Crystal record: HfZrTi2Pd4Cu4Ga4 (I-42m)

This crystal was derived from HfTiPd2Cu2Al2 (P-4m2) by replacing 50% of the Hf by Zr in an ordered pattern, then replacing Al by Ga.

VASP relaxed the cell in r2SCAN, with PBE PAW potentials (Ti_sv, Cu, Ga_d, Zr_sv, Pd, Hf_pv), a 500 eV cutoff, Gaussian smearing of 0.1 eV. A copy was also relaxed with the machine-learned potential PET-OMat-S.

Computing times, on virtual CPUs of a shared AMD EPYC server
Method | k-points | One run
r2SCAN (VASP) | 6×6×6 | 6.7 min on 16 CPUs
PET-OMat-S | n/a | under 1 s on 1 CPU
One run is the wall time to compute the 16-atom cell from scratch, at fixed geometry with those k-points, plus any analysis of its bands, orbitals and charges, which differs between methods.

The density of states is a broadened average over interpolated bands, and can be 20% or more from the value at the Fermi level itself.

data_HfZrTi2Pd4Cu4Ga4
_symmetry_space_group_name_H-M 'I-42m'
_symmetry_Int_Tables_number 121
_cell_length_a 6.103
_cell_length_b 6.103
_cell_length_c 12.782
_cell_angle_alpha 90
_cell_angle_beta 90
_cell_angle_gamma 90
loop_
_atom_site_label
_atom_site_fract_x
_atom_site_fract_y
_atom_site_fract_z
Ga1 0 0.5 0
Ga2 0 0 0.248
Ti1 0 0.5 0.25
Cu1 0.2467 0.2467 0.3666
Pd1 0.2527 0.2527 0.1308
Zr1 0 0 0
Hf1 0 0 0.5

Method | Formation energy (eV/atom) | Volume per atom (Å³) | Bulk modulus (GPa) | Density of states within 0.4 eV of E_F (states/eV per atom)
r2SCAN | −0.514 | 14.88 | n/a | 0.40
PET-OMat-S | −0.484 | 15.22 | 141 | n/a

It has no band gap in r2SCAN.

At 0 K, PET-OMat-S finds no imaginary vibration in a supercell of 64 atoms.